Relaxed structures: Y2ZnSb

In Y2ZnSb, every Y atom was replaced by Sc or Lu. Each began in the structure of Y2ZnSb, and the atoms and the lattice relaxed within its symmetry.

Y2ZnSb (Amm2), relaxed in PBEsol (our DFT code):
{"group": "Amm2", "cell": {"a": 4.123, "b": 4.293, "c": 11.071}, "sites": [["Sb", "2b", 0.5, 0, 0.4323], ["Y", "2a", 0, 0, 0.0005], ["Y", "2b", 0.5, 0, 0.7149], ["Zn", "2a", 0, 0, 0.2646]]}

Y2ZnSb (Amm2), relaxed in LDA (VASP):
{"group": "Amm2", "cell": {"a": 4.085, "b": 4.26, "c": 10.969}, "sites": [["Sb", "2b", 0.5, 0, 0.4323], ["Y", "2a", 0, 0, 0.0007], ["Y", "2b", 0.5, 0, 0.7151], ["Zn", "2a", 0, 0, 0.2642]]}

Y2ZnSb (Amm2), relaxed in r2SCAN-L (VASP):
{"group": "Amm2", "cell": {"a": 4.166, "b": 4.348, "c": 11.175}, "sites": [["Sb", "2b", 0.5, 0, 0.4339], ["Y", "2a", 0, 0, 0], ["Y", "2b", 0.5, 0, 0.7162], ["Zn", "2a", 0, 0, 0.2622]]}

Sc2ZnSb (Amm2), relaxed in PBEsol (our DFT code):
{"group": "Amm2", "cell": {"a": 3.965, "b": 4.011, "c": 10.495}, "sites": [["Sb", "2b", 0.5, 0, 0.4365], ["Sc", "2a", 0, 0, 0.0002], ["Sc", "2b", 0.5, 0, 0.7158], ["Zn", "2a", 0, 0, 0.2599]]}

Lu2ZnSb (Amm2), relaxed in PBEsol (our DFT code):
{"group": "Amm2", "cell": {"a": 4.029, "b": 4.192, "c": 10.825}, "sites": [["Lu", "2a", 0, 0, 0.0013], ["Lu", "2b", 0.5, 0, 0.7148], ["Sb", "2b", 0.5, 0, 0.4343], ["Zn", "2a", 0, 0, 0.2619]]}

Lu2ZnSb (Amm2), relaxed in LDA (VASP):
{"group": "Amm2", "cell": {"a": 3.991, "b": 4.155, "c": 10.722}, "sites": [["Lu", "2a", 0, 0, 0.0015], ["Lu", "2b", 0.5, 0, 0.715], ["Sb", "2b", 0.5, 0, 0.4343], ["Zn", "2a", 0, 0, 0.2615]]}

Lu2ZnSb (Amm2), relaxed in r2SCAN-L (VASP):
{"group": "Amm2", "cell": {"a": 4.067, "b": 4.248, "c": 10.923}, "sites": [["Lu", "2a", 0, 0, 0.0006], ["Lu", "2b", 0.5, 0, 0.7164], ["Sb", "2b", 0.5, 0, 0.4359], ["Zn", "2a", 0, 0, 0.2595]]}

Sc2ZnSb (Amm2), held on the lattice of Y2ZnSb, relaxed in r2SCAN (our DFT code):
{"group": "Amm2", "cell": {"a": 4.166, "b": 4.357, "c": 11.193}, "sites": [["Sb", "2b", 0.5, 0, 0.4384], ["Sc", "2a", 0, 0, 0.9964], ["Sc", "2b", 0.5, 0, 0.7214], ["Zn", "2a", 0, 0, 0.2561]]}

Sc2ZnSb (Amm2), held on the lattice of Y2ZnSb, relaxed in PBEsol (our DFT code):
{"group": "Amm2", "cell": {"a": 4.123, "b": 4.294, "c": 11.071}, "sites": [["Sb", "2b", 0.5, 0, 0.4377], ["Sc", "2a", 0, 0, 0.997], ["Sc", "2b", 0.5, 0, 0.7203], ["Zn", "2a", 0, 0, 0.2573]]}
